Computed properties of SrLa2ZrO6 (R3)

The starting structure is a calculated one from the Alexandria database (agm004953924).

Our DFT code relaxed the cell in PBEsol, with our DFT code's soft PAW datasets, plane waves to 420 eV, Gaussian smearing of 0.02 eV. A copy was also relaxed with the hybrid HSE06 (VASP), the machine-learned potential SevenNet-l3i5 and r2SCAN (our DFT code).

Computing times, on virtual CPUs of a shared AMD EPYC server
Method | k-points | One run
PBEsol (our DFT code) | 5×5×5 | 27 s on 1 CPU
r2SCAN (our DFT code) | 5×5×5 | 31 s on 1 CPU
mBEEF (VASP) | 5×5×5 | not given
DD-RSH-CAM (our DFT code) | 3×3×3 | 53 s on 1 CPU
HSE06 (VASP) | 3×3×3 | not given
SevenNet-l3i5 | n/a | under 1 s on 1 CPU
One run is the wall time to compute the 10-atom cell from scratch, at fixed geometry with those k-points, plus any analysis of its bands, orbitals and charges, which differs between methods. One run of DD-RSH-CAM (our DFT code) leaves out the run for its permittivity. Semilocal runs correct the energies, forces and stresses of HSE06 (VASP) for a coarse k-mesh, and a single run's time leaves them out.

The HSE06 k-mesh is coarse, which can put its gap about 0.05 eV off.

The crystal is trigonal (R3). Its primitive cell in extended XYZ format, in Å:
10
Lattice="2.9965 1.73 5.0451 -2.9965 1.73 5.0451 0 -3.46 5.0451" pbc="T T T"
O -1.131 -1.472 8.352
O -0.71 1.716 8.352
O 1.841 -0.243 8.352
O 0.798 -1.386 5.965
O -1.599 0.002 5.965
O 0.801 1.384 5.965
Sr 0 0 15.133
Zr 0 0 7.41
La 0 0 11.692
La 0 0 4.098

Sr has 6 O at 2.41 to 2.56 Å; La has 6 O at 2.33 to 2.54 Å; Zr has 6 O at 2.08 to 2.16 Å.

At 0 K, PBEsol finds no imaginary vibration at the zone centre.

Band gap (eV): PBEsol gives 4.13, HSE06 gives 5.74, r2SCAN gives 4.71
Formation energy (eV/atom): PBEsol gives −3.360, HSE06 gives −3.472, SevenNet-l3i5 gives −3.297, r2SCAN gives −3.575
Volume per atom (Å³): PBEsol gives 15.69, HSE06 gives 16.01, SevenNet-l3i5 gives 16.45, r2SCAN gives 16.02
Mean static permittivity: PBEsol gives 19.3, r2SCAN gives 19.1
Bulk modulus (GPa): PBEsol gives 110, SevenNet-l3i5 gives 101, r2SCAN gives 110
Harmonic-mean electron mass (m_e): PBEsol gives 0.633, HSE06 gives 0.563, r2SCAN gives 0.709

In PBEsol the gap is indirect; the valence edge is mainly O p.